Relaxed structures from a DFT study of SiGe (F-43m) with In on 3.7% of the Si sites (8.7×10²⁰ cm⁻³); ordered alloy, periodic array of neutral dopants, at the undoped r2SCAN lattice

They can include metastable forms, forms that only their symmetry keeps from distorting, and reference structures, such as a clean host or a free molecule. Many lattices were held, and may come from another functional.

A doped cell (Ge27InSi26), relaxed in r2SCAN on the undoped crystal's lattice:
{"group": "F-43m", "cell": {"a": 16.64}, "sites": [["Ge", "4a", 0, 0, 0], ["Ge", "16e", 0.1618, 0.1618, 0.3382], ["Ge", "16e", 0.1667, 0.1667, 0.6667], ["Ge", "24f", 0, 0, 0.3331], ["Ge", "48h", 0.0002, 0.1668, 0.1668], ["In", "4c", 0.25, 0.25, 0.25], ["Si", "16e", 0.0833, 0.0833, 0.5833], ["Si", "16e", 0.0834, 0.0834, 0.9166], ["Si", "24g", 0.0833, 0.25, 0.75], ["Si", "48h", 0.0826, 0.0826, 0.2505]]}
